Computed properties of Cs3Rb2AuSb2 (R-3m)

This crystal was modelled from Cs3Rb2CuSb2 (R-3m) by replacing Cu by Au.

Method
Structure relaxed by r2SCAN in our DFT code. Also run on that structure: G0W0@PBEsol (VASP). Relaxed separately: PBEsol (our DFT code) and the machine-learned potential SevenNet-0+D3(BJ).

Computing times, on virtual CPUs of a shared AMD EPYC server
Method | k-points | One run
r2SCAN (our DFT code) | 5×5×5 | 77 s on 1 CPU
PBEsol (our DFT code) | 5×5×5 | 45 s on 1 CPU
r2SCAN+D3(BJ)-ATM (our DFT code) | 5×5×5 | 33 s on 1 CPU
HSE06 (our DFT code) | 3×3×3 | 48 s on 2 CPUs
HISS (our DFT code) | 3×3×3 | 56 s on 2 CPUs
G0W0@PBEsol (VASP) | 2×2×2 | not given
evGW@r2SCAN (VASP) | 2×2×2 | not given
SevenNet-0+D3(BJ) | n/a | under 1 s on 1 CPU
One run is the wall time to compute the 8-atom cell from scratch, at fixed geometry with those k-points, plus any analysis of its bands, orbitals and charges, which differs between methods.

The G0W0@PBEsol gap is rough, as its basis and k-mesh aren't fully converged. Spin-orbit coupling is left out of the properties listed below, though the crystal holds Sb.

Structure
Trigonal, R-3m (No. 166, hexagonal axes), with a = 6.356 Å, c = 29.762 Å
Au 3b (0, 0, 1/2)
Rb 6c (0, 0, 0.2846)
Sb 6c (0, 0, 0.4103)
Cs 3a (0, 0, 0), 6c (0, 0, 0.1384)

Properties
Band gap (eV): r2SCAN gives 1.42, G0W0@PBEsol gives 1.66, PBEsol gives 0.99
Formation energy (eV/atom): r2SCAN gives −0.618, PBEsol gives −0.471, SevenNet-0+D3(BJ) gives −0.476
Volume per atom (Å³): r2SCAN gives 43.39, PBEsol gives 41.48, SevenNet-0+D3(BJ) gives 42.04
Mean static permittivity: r2SCAN gives 12.3, PBEsol gives 14.3
Bulk modulus (GPa): PBEsol gives 15, SevenNet-0+D3(BJ) gives 13
Harmonic-mean electron mass (m_e): r2SCAN gives 0.222, PBEsol gives 0.196
Harmonic-mean hole mass (m_e): r2SCAN gives 1.04, PBEsol gives 0.87
Mean electronic permittivity: r2SCAN gives 6.18, PBEsol gives 7.37

In r2SCAN the gap is indirect; the valence edge is mainly Sb p. evGW@r2SCAN tends to overestimate gaps. The self-consistent evGW@r2SCAN in the program VASP gives a band gap of 2.22 eV.

Stability
At 0 K, r2SCAN finds no imaginary vibration at the zone centre, though SevenNet-0+D3(BJ) finds a vibration that is very soft or unstable.